Crystal record: CdMg4S5 (P3m1)

CdMg4S5 was derived from CdZn4S5 (P3m1) by replacing Zn by Mg.

VASP relaxed the cell in PBEsol, with PBE PAW potentials (Mg, S, Cd), a 450 eV cutoff, Gaussian smearing of 0.02 eV. That geometry also served for MS2 (VASP). A copy was also relaxed with the machine-learned potential PET-OMat-S.

Computing times, on virtual CPUs of a shared server
Method | k-points | Work | Runs | Total CPU time
PBEsol (VASP) | 6×6×1 or 7×7×1 | 4 cells of 20 atoms, relaxed | 38 | 2 h
MS2 (VASP) | 6×6×1 or 7×7×1 | 4 cells of 20 atoms, fixed geometry | 22 | 8.7 h
PET-OMat-S | n/a | 4 cells of 20 atoms, relaxed, some with phonons and elastic constants | 315 | 2.5 min
This crystal was computed as one of a series. A total includes any relaxation, mostly from another method's geometry, and further runs for band edges, spin states, other properties or references, whose cells and meshes can differ.

The formation energy's elemental references include the S8 molecule.

The crystal is trigonal (P3m1). Its primitive cell in POSCAR format:
CdMg4S5
1.0
-2.0233 3.5044 0
-2.0233 -3.5044 0
0 0 32.3976
S Mg Cd
10 8 2
Direct
0.3333 0.6667 0.0191
0.3333 0.6667 0.2234
0.3333 0.6667 0.428
0.3333 0.6667 0.6251
0.3333 0.6667 0.8222
0.6667 0.3333 0.125
0.6667 0.3333 0.3293
0.6667 0.3333 0.5266
0.6667 0.3333 0.7237
0.6667 0.3333 0.9208
0.3333 0.6667 0.5036
0.3333 0.6667 0.7007
0.3333 0.6667 0.8978
0.6667 0.3333 0.9964
0.6667 0.3333 0.2009
0.6667 0.3333 0.4051
0.6667 0.3333 0.6021
0.6667 0.3333 0.7993
0.3333 0.6667 0.0973
0.3333 0.6667 0.3015

Property | Method and value
Band gap (eV) | PBEsol gives 2.12, MS2 gives 2.65
Formation energy (eV/atom) | PBEsol gives −1.259, PET-OMat-S gives −1.269
Volume per atom (Å³) | PBEsol gives 22.97, PET-OMat-S gives 23.69
Bulk modulus (GPa) | PET-OMat-S gives 54

In PBEsol the gap is direct; the valence edge is mainly S p; the conduction edge is mainly S s and Cd s.

At 0 K, PET-OMat-S finds no imaginary vibration in a supercell of 80 atoms.